Relaxed structures: SrHfO3

In SrHfO3, one Hf atom in 8 was replaced by Mg or Au. All runs used one cell of 40 atoms, in which the atoms and the lattice relaxed.

Mg substituting for Hf in SrHfO3 (I4/mcm), 1 in 8, spin-polarized, relaxed in r2SCAN:
{"group": "I4/m", "cell": {"a": 8.112, "c": 16.569}, "sites": [["Hf", "2b", 0, 0, 0.5], ["Hf", "4c", 0, 0.5, 0], ["Hf", "4d", 0, 0.5, 0.25], ["Hf", "4e", 0, 0, 0.251], ["Mg", "2a", 0, 0, 0], ["O", "4e", 0, 0, 0.1266], ["O", "4e", 0, 0, 0.3758], ["O", "8g", 0, 0.5, 0.1251], ["O", "8h", 0.0457, 0.7495, 0], ["O", "8h", 0.0521, 0.7498, 0.5], ["O", "16i", 0.0553, 0.2505, 0.25], ["Sr", "16i", 0.2423, 0.2432, 0.123]]}

Mg substituting for Hf in SrHfO3 (I4/mcm), 1 in 8, spin-polarized, relaxed in PBEsol:
{"group": "I4/m", "cell": {"a": 8.071, "c": 16.515}, "sites": [["Hf", "2b", 0, 0, 0.5], ["Hf", "4c", 0, 0.5, 0], ["Hf", "4d", 0, 0.5, 0.25], ["Hf", "4e", 0, 0, 0.2508], ["Mg", "2a", 0, 0, 0], ["O", "4e", 0, 0, 0.1263], ["O", "4e", 0, 0, 0.3757], ["O", "8g", 0, 0.5, 0.1251], ["O", "8h", 0.0514, 0.7481, 0], ["O", "8h", 0.0579, 0.7501, 0.5], ["O", "16i", 0.0584, 0.2505, 0.2501], ["Sr", "16i", 0.2421, 0.2434, 0.1227]]}

Au substituting for Hf in SrHfO3 (I4/mcm), 1 in 8, spin-polarized, relaxed in r2SCAN:
{"group": "I4/m", "cell": {"a": 8.139, "c": 16.475}, "sites": [["Au", "2a", 0, 0, 0], ["Hf", "2b", 0, 0, 0.5], ["Hf", "4c", 0, 0.5, 0], ["Hf", "4d", 0, 0.5, 0.25], ["Hf", "4e", 0, 0, 0.2503], ["O", "4e", 0, 0, 0.1216], ["O", "4e", 0, 0, 0.3739], ["O", "8g", 0, 0.5, 0.1252], ["O", "8h", 0.0528, 0.7505, 0.5], ["O", "8h", 0.0577, 0.7452, 0], ["O", "16i", 0.0525, 0.2495, 0.2489], ["Sr", "16i", 0.2475, 0.2479, 0.1241]]}

Au substituting for Hf in SrHfO3 (I4/mcm), 1 in 8, spin-polarized, relaxed in PBEsol (doubtful):
{"group": "I4/m", "cell": {"a": 8.096, "c": 16.436}, "sites": [["Au", "2a", 0, 0, 0], ["Hf", "2b", 0, 0, 0.5], ["Hf", "4c", 0, 0.5, 0], ["Hf", "4d", 0, 0.5, 0.25], ["Hf", "4e", 0, 0, 0.25], ["O", "4e", 0, 0, 0.1223], ["O", "4e", 0, 0, 0.3739], ["O", "8g", 0, 0.5, 0.1252], ["O", "8h", 0.0549, 0.7506, 0.5], ["O", "8h", 0.0566, 0.7455, 0], ["O", "16i", 0.0565, 0.2496, 0.2492], ["Sr", "16i", 0.2477, 0.2484, 0.1242]]}
